Relaxed structures: YSc4N5

The amount of O in YSc4N5 was varied, by putting it in place of one N atom (next to 4 Sc and 2 Y) in cells of 40 and 10 atoms. In each cell the atoms and the lattice relaxed.

O substituting for N (next to 4 Sc and 2 Y) in YSc4N5 (I4/m), 5% O, relaxed in r2SCAN (VASP):
{"group": "I4/m", "cell": {"a": 10.263, "c": 9.188}, "sites": [["N", "2a", 0, 0, 0], ["N", "4d", 0, 0.5, 0.25], ["N", "8h", 0.1025, 0.293, 0.5], ["N", "8h", 0.1036, 0.2942, 0], ["N", "16i", 0.102, 0.7947, 0.2514], ["O", "2b", 0, 0, 0.5], ["Sc", "8h", 0.1009, 0.7996, 0], ["Sc", "8h", 0.1052, 0.794, 0.5], ["Sc", "16i", 0.1012, 0.2992, 0.251], ["Y", "4c", 0, 0.5, 0], ["Y", "4e", 0, 0, 0.2502]]}

O substituting for N (next to 4 Sc and 2 Y) in YSc4N5 (I4/m), 5% O, relaxed in PBEsol (Quantum ESPRESSO):
{"group": "I4/m", "cell": {"a": 10.167, "c": 9.103}, "sites": [["N", "2a", 0, 0, 0], ["N", "4d", 0, 0.5, 0.25], ["N", "8h", 0.1027, 0.2929, 0.5], ["N", "8h", 0.1036, 0.294, 0], ["N", "16i", 0.1021, 0.7945, 0.2514], ["O", "2b", 0, 0, 0.5], ["Sc", "8h", 0.1008, 0.7995, 0], ["Sc", "8h", 0.1049, 0.7942, 0.5], ["Sc", "16i", 0.101, 0.2991, 0.2509], ["Y", "4c", 0, 0.5, 0], ["Y", "4e", 0, 0, 0.2503]]}

O substituting for N (next to 4 Sc and 2 Y) in YSc4N5 (I4/m), 20% O, relaxed in r2SCAN (VASP):
{"group": "I4/m", "cell": {"a": 7.26, "c": 4.554}, "sites": [["N", "8h", 0.1033, 0.3073, 0], ["O", "2b", 0, 0, 0.5], ["Sc", "8h", 0.1031, 0.3092, 0.5], ["Y", "2a", 0, 0, 0]]}

O substituting for N (next to 4 Sc and 2 Y) in YSc4N5 (I4/m), 20% O, relaxed in PBEsol (Quantum ESPRESSO):
{"group": "I4/m", "cell": {"a": 7.193, "c": 4.512}, "sites": [["N", "8h", 0.1033, 0.3078, 0], ["O", "2b", 0, 0, 0.5], ["Sc", "8h", 0.103, 0.3088, 0.5], ["Y", "2a", 0, 0, 0]]}
